Relaxed structures: CaMgSi

In CaMgSi, every Mg atom was replaced by Zn or Cd. Each began in the structure of CaMgSi, and the atoms and the lattice relaxed within its symmetry.

CaMgSi (P4/nmm), relaxed in vdW-DF3-opt1 (Quantum ESPRESSO):
{"group": "P4/nmm", "origin": 2, "cell": {"a": 4.337, "c": 7.25}, "sites": [["Ca", "2c", 0.25, 0.25, 0.654], ["Mg", "2a", 0.25, 0.75, 0], ["Si", "2c", 0.25, 0.25, 0.2341]]}

CaMgSi (P4/nmm), relaxed in r2SCAN+D3(BJ) (VASP):
{"group": "P4/nmm", "origin": 2, "cell": {"a": 4.351, "c": 7.234}, "sites": [["Ca", "2c", 0.25, 0.25, 0.6544], ["Mg", "2a", 0.25, 0.75, 0], ["Si", "2c", 0.25, 0.25, 0.2307]]}

CaMgSi (P4/nmm), relaxed in LDA (SIESTA):
{"group": "P4/nmm", "origin": 2, "cell": {"a": 4.293, "c": 7.205}, "sites": [["Ca", "2c", 0.25, 0.25, 0.6552], ["Mg", "2a", 0.25, 0.75, 0], ["Si", "2c", 0.25, 0.25, 0.2356]]}

CaZnSi (P4/nmm), relaxed in PBEsol (our DFT code):
{"group": "P4/nmm", "origin": 2, "cell": {"a": 4.156, "c": 6.885}, "sites": [["Ca", "2c", 0.25, 0.25, 0.674], ["Si", "2c", 0.25, 0.25, 0.219], ["Zn", "2a", 0.25, 0.75, 0]]}

CaZnSi (P4/nmm), relaxed in vdW-DF3-opt1 (Quantum ESPRESSO):
{"group": "P4/nmm", "origin": 2, "cell": {"a": 4.168, "c": 6.852}, "sites": [["Ca", "2c", 0.25, 0.25, 0.6749], ["Si", "2c", 0.25, 0.25, 0.2216], ["Zn", "2a", 0.25, 0.75, 0]]}

CaZnSi (P4/nmm), relaxed in r2SCAN+D3(BJ) (VASP):
{"group": "P4/nmm", "origin": 2, "cell": {"a": 4.175, "c": 6.871}, "sites": [["Ca", "2c", 0.25, 0.25, 0.6736], ["Si", "2c", 0.25, 0.25, 0.2181], ["Zn", "2a", 0.25, 0.75, 0]]}

CaZnSi (P4/nmm), relaxed in LDA (SIESTA):
{"group": "P4/nmm", "origin": 2, "cell": {"a": 4.076, "c": 6.839}, "sites": [["Ca", "2c", 0.25, 0.25, 0.6716], ["Si", "2c", 0.25, 0.25, 0.2197], ["Zn", "2a", 0.25, 0.75, 0]]}

CaCdSi (P4/nmm), relaxed in PBEsol (our DFT code):
{"group": "P4/nmm", "origin": 2, "cell": {"a": 4.312, "c": 7.233}, "sites": [["Ca", "2c", 0.25, 0.25, 0.6632], ["Cd", "2a", 0.25, 0.75, 0], ["Si", "2c", 0.25, 0.25, 0.2421]]}

CaCdSi (P4/nmm), relaxed in vdW-DF3-opt1 (Quantum ESPRESSO):
{"group": "P4/nmm", "origin": 2, "cell": {"a": 4.326, "c": 7.243}, "sites": [["Ca", "2c", 0.25, 0.25, 0.6642], ["Cd", "2a", 0.25, 0.75, 0], ["Si", "2c", 0.25, 0.25, 0.2459]]}

CaCdSi (P4/nmm), relaxed in r2SCAN+D3(BJ) (VASP):
{"group": "P4/nmm", "origin": 2, "cell": {"a": 4.34, "c": 7.244}, "sites": [["Ca", "2c", 0.25, 0.25, 0.6625], ["Cd", "2a", 0.25, 0.75, 0], ["Si", "2c", 0.25, 0.25, 0.2421]]}

CaCdSi (P4/nmm), relaxed in LDA (SIESTA):
{"group": "P4/nmm", "origin": 2, "cell": {"a": 4.252, "c": 7.129}, "sites": [["Ca", "2c", 0.25, 0.25, 0.6652], ["Cd", "2a", 0.25, 0.75, 0], ["Si", "2c", 0.25, 0.25, 0.2433]]}

CaCdSi (P4/nmm), held on the lattice of CaMgSi, relaxed in r2SCAN (our DFT code):
{"group": "P4/nmm", "origin": 2, "cell": {"a": 4.381, "c": 7.282}, "sites": [["Ca", "2c", 0.25, 0.25, 0.6635], ["Cd", "2a", 0.25, 0.75, 0], ["Si", "2c", 0.25, 0.25, 0.2409]]}

CaCdSi (P4/nmm), held on the lattice of CaMgSi, relaxed in PBEsol (our DFT code):
{"group": "P4/nmm", "origin": 2, "cell": {"a": 4.34, "c": 7.262}, "sites": [["Ca", "2c", 0.25, 0.25, 0.6638], ["Cd", "2a", 0.25, 0.75, 0], ["Si", "2c", 0.25, 0.25, 0.2413]]}

CaCdSi (P4/nmm), held on the lattice of CaMgSi, relaxed in vdW-DF3-opt1 (Quantum ESPRESSO):
{"group": "P4/nmm", "origin": 2, "cell": {"a": 4.338, "c": 7.249}, "sites": [["Ca", "2c", 0.25, 0.25, 0.6644], ["Cd", "2a", 0.25, 0.75, 0], ["Si", "2c", 0.25, 0.25, 0.2456]]}

CaCdSi (P4/nmm), held on the lattice of CaMgSi, relaxed in r2SCAN+D3(BJ) (VASP):
{"group": "P4/nmm", "origin": 2, "cell": {"a": 4.351, "c": 7.234}, "sites": [["Ca", "2c", 0.25, 0.25, 0.6627], ["Cd", "2a", 0.25, 0.75, 0], ["Si", "2c", 0.25, 0.25, 0.2419]]}

CaCdSi (P4/nmm), held on the lattice of CaMgSi, relaxed in LDA (SIESTA):
{"group": "P4/nmm", "origin": 2, "cell": {"a": 4.293, "c": 7.203}, "sites": [["Ca", "2c", 0.25, 0.25, 0.6663], ["Cd", "2a", 0.25, 0.75, 0], ["Si", "2c", 0.25, 0.25, 0.2415]]}
